Relaxed structures: SnPtS2Te2

In SnPtS2Te2, a fraction x of the Pt atoms was replaced by Ti. Every composition used one cell of 12 atoms with 2 of these sites, and the atoms and the lattice relaxed.

SnPtS2Te2 (Imm2), relaxed in optPBE-vdW (VASP):
{"group": "Imm2", "cell": {"a": 7.686, "b": 7.938, "c": 10.731}, "sites": [["Pt", "4c", 0.242, 0.5, 0.8782], ["S", "4c", 0.2415, 0, 0.6149], ["S", "4d", 0, 0.2915, 0.8776], ["Sn", "4d", 0, 0.2329, 0.6363], ["Te", "4c", 0.2293, 0, 0.1281], ["Te", "4d", 0, 0.2303, 0.3649]]}

Sn2TiPtS4Te4 (Cm), relaxed in PBEsol (GPAW):
{"group": "Cm", "cell": {"a": 12.963, "b": 7.963, "c": 7.084, "beta": 122.84}, "sites": [["Pt", "2a", 0.3755, 0, 0.6451], ["S", "2a", 0.1025, 0.5, 0.8684], ["S", "2a", 0.1189, 0.5, 0.3656], ["S", "4b", 0.3713, 0.2322, 0.8707], ["Sn", "4b", 0.1268, 0.2718, 0.6376], ["Te", "2a", 0.1331, 0, 0.3578], ["Te", "2a", 0.1413, 0, 0.9304], ["Te", "4b", 0.3648, 0.2304, 0.3609], ["Ti", "2a", 0.4029, 0, 0.0945]]}

Sn2TiPtS4Te4 (Cm), relaxed in optPBE-vdW (VASP):
{"group": "Cm", "cell": {"a": 13.324, "b": 8.145, "c": 7.252, "beta": 122.91}, "sites": [["Pt", "2a", 0.376, 0, 0.6427], ["S", "2a", 0.1022, 0.5, 0.8649], ["S", "2a", 0.1153, 0.5, 0.3634], ["S", "4b", 0.3718, 0.2279, 0.873], ["Sn", "4b", 0.1258, 0.2719, 0.6361], ["Te", "2a", 0.1358, 0, 0.3582], ["Te", "2a", 0.1413, 0, 0.9305], ["Te", "4b", 0.366, 0.2312, 0.3633], ["Ti", "2a", 0.4021, 0, 0.0955]]}

SnTiS2Te2 (Imm2), relaxed in PBEsol (GPAW):
{"group": "Imm2", "cell": {"a": 7.146, "b": 7.948, "c": 11.204}, "sites": [["S", "4c", 0.2491, 0.5, 0.1116], ["S", "4d", 0, 0.2897, 0.8687], ["Sn", "4d", 0, 0.2362, 0.6147], ["Te", "4c", 0.206, 0, 0.1442], ["Te", "4d", 0, 0.2504, 0.3618], ["Ti", "4c", 0.2265, 0.5, 0.899]]}

SnTiS2Te2 (Imm2), relaxed in optPBE-vdW (VASP):
{"group": "Imm2", "cell": {"a": 7.285, "b": 8.148, "c": 11.752}, "sites": [["S", "4c", 0.2496, 0, 0.1043], ["S", "4d", 0, 0.2057, 0.8724], ["Sn", "4d", 0, 0.2659, 0.608], ["Te", "4c", 0.204, 0.5, 0.1509], ["Te", "4d", 0, 0.2492, 0.3652], ["Ti", "4c", 0.2238, 0, 0.8992]]}
